Computed properties of LiInRuH6 (P312)

This crystal was built from KInRuH6 (P312) by replacing K by Cs, then replacing Cs by Li.

How was it computed?
We optimised the atoms and lattice with plane-wave r2SCAN in our DFT code, keeping the symmetry. We then ran the hybrid HSE06 (VASP) on the result. For comparison we relaxed it with PBEsol (VASP).

Computing times, on virtual CPUs of a shared AMD EPYC server
Method | k-points | One run
r2SCAN (our DFT code) | 7×7×4 | 19 s on 1 CPU
PBEsol (VASP) | 7×7×4 | not given
r2SCAN+D3(BJ)-ATM (our DFT code) | 7×7×4 | 10 s on 1 CPU
TASK (GPAW) | 7×7×4 | not given
DD-PBE0 (VASP) | 4×4×2 | not given
HSE06 (VASP) | 4×4×2 | not given
RPA@r2SCAN (VASP) | n/a | not given
PBEsol+DMFT (w2dynamics) | 10×10×8 | not given
One run is the wall time to compute the 9-atom cell from scratch, at fixed geometry with those k-points, plus any analysis of its bands, orbitals and charges, which differs between methods. One run of DD-PBE0 (VASP) leaves out the run for its permittivity. The RPA's time for a cell covers about twenty starts of its program, on the primitive cell and several k-meshes, which count as one run. DMFT's k-points and times are for primitive cells, which can have fewer atoms, and one run covers its bands and all the iterations of its loop.

The cell's proportions changed by 40% as it relaxed.

Where are the atoms?
The crystal is trigonal (P312). Its primitive cell in JSON:
{"lattice_angstrom": [[4.6514, 0.0, 0.0], [-2.3257, 4.0283, 0.0], [0.0, 0.0, 4.7493]], "species": ["H", "H", "H", "H", "H", "H", "Li", "Ru", "In"], "fractional": [[0.0843, 0.3768, 0.2664], [0.6232, 0.7075, 0.2664], [0.2925, 0.9157, 0.2664], [0.6232, 0.9157, 0.7336], [0.2925, 0.3768, 0.7336], [0.0843, 0.7075, 0.7336], [0.0, 0.0, 0.0], [0.3333, 0.6667, 0.5], [0.6667, 0.3333, 0.5]]}

What does the calculation predict?
Property | r2SCAN | HSE06 | PBEsol
Band gap (eV) | 2.25 | 2.94 | 1.65
Formation energy (eV/atom) | −0.140 | n/a | −0.128
Volume per atom (Å³) | 9.89 | n/a | 9.74
Mean static permittivity | 20.0 | n/a | 24.0
Bulk modulus (GPa) | n/a | n/a | 48

In r2SCAN the conduction edge is mainly In p and Ru d. Dynamical mean-field theory (PBEsol+DMFT in w2dynamics; U = 4.7 eV and J = 0.62 eV on Ru d) describes the paramagnet at 600 K. Such results depend on U and J, and a gap is typically 0.6 eV off. The paramagnet is an insulator, whose states are 75% Ru d just below the gap and 34% just above. It has a gap of about 1.9 eV and no large unscreened d moment.

What is known of its stability?
At 0 K, r2SCAN finds no imaginary vibration at the zone centre, though LDA in our DFT code finds almost no stiffness against one strain. The RPA's numerical error is about 5 meV per atom in a crystal with a clear gap and 15 in one without, or at times three times that, so it doesn't resolve smaller differences. In RPA@r2SCAN (VASP), at the r2SCAN geometry, this crystal's formation energy from the elements is −0.044 eV/atom.